Relaxed structures: Sn4S5Se3

Biaxial strain was applied to Sn4S5Se3 in the (001) plane. Positive strain is tensile. Indices refer to the conventional cell of the ordered crystal (Cm). On the cubic axes of the simpler crystal in which S and Se aren't told apart, (001) is of the type {111}. The atoms and the rest of the lattice relaxed, so that the only stress is the imposed one.

Sn4S5Se3 (Cm), -0.8% biaxial strain in the (001) plane, relaxed in PBEsol (VASP):
{"group": "Cm", "cell": {"a": 12.737, "b": 7.362, "c": 7.471, "beta": 124.57}, "sites": [["S", "2a", 0.1178, 0.5, 0.8604], ["S", "2a", 0.1255, 0, 0.8693], ["S", "2a", 0.127, 0, 0.3884], ["S", "4b", 0.3759, 0.2436, 0.3784], ["Se", "2a", 0.1294, 0.5, 0.3682], ["Se", "4b", 0.3785, 0.262, 0.8799], ["Sn", "2a", 0.3731, 0, 0.1264], ["Sn", "2a", 0.3734, 0, 0.6229], ["Sn", "4b", 0.1225, 0.2504, 0.624]]}

Sn4S5Se3 (Cm), -1.6% biaxial strain in the (001) plane, relaxed in PBEsol (VASP):
{"group": "Cm", "cell": {"a": 12.634, "b": 7.303, "c": 7.469, "beta": 124.26}, "sites": [["S", "2a", 0.1177, 0.5, 0.8609], ["S", "2a", 0.1247, 0, 0.8697], ["S", "2a", 0.1265, 0, 0.3877], ["S", "4b", 0.3754, 0.2452, 0.3781], ["Se", "2a", 0.1307, 0.5, 0.3684], ["Se", "4b", 0.3792, 0.2636, 0.88], ["Sn", "2a", 0.373, 0, 0.6223], ["Sn", "2a", 0.3734, 0, 0.1265], ["Sn", "4b", 0.1225, 0.2505, 0.6242]]}

Sn4S5Se3 (Cm), -2.4% biaxial strain in the (001) plane, relaxed in PBEsol (VASP):
{"group": "Cm", "cell": {"a": 12.531, "b": 7.243, "c": 7.468, "beta": 123.96}, "sites": [["S", "2a", 0.374, 0.5, 0.6131], ["S", "2a", 0.3763, 0.5, 0.1302], ["S", "2a", 0.3823, 0, 0.1385], ["S", "4b", 0.1252, 0.2532, 0.6221], ["Se", "2a", 0.3681, 0, 0.6316], ["Se", "4b", 0.1201, 0.2349, 0.1197], ["Sn", "2a", 0.1265, 0.5, 0.8734], ["Sn", "2a", 0.1273, 0.5, 0.3781], ["Sn", "4b", 0.3775, 0.2494, 0.3757]]}

Sn4S5Se3 (Cm), -2.4% biaxial strain in the (001) plane, other dimensions held, relaxed in PBEsol (VASP):
{"group": "Cm", "cell": {"a": 12.531, "b": 7.243, "c": 7.414, "beta": 124.23}, "sites": [["S", "2a", 0.3747, 0.5, 0.6156], ["S", "2a", 0.3764, 0.5, 0.1293], ["S", "2a", 0.3813, 0, 0.1359], ["S", "4b", 0.1257, 0.2526, 0.6229], ["Se", "2a", 0.3682, 0, 0.6329], ["Se", "4b", 0.1196, 0.2342, 0.1187], ["Sn", "2a", 0.1267, 0.5, 0.8736], ["Sn", "2a", 0.1272, 0.5, 0.3776], ["Sn", "4b", 0.3775, 0.2493, 0.3758]]}
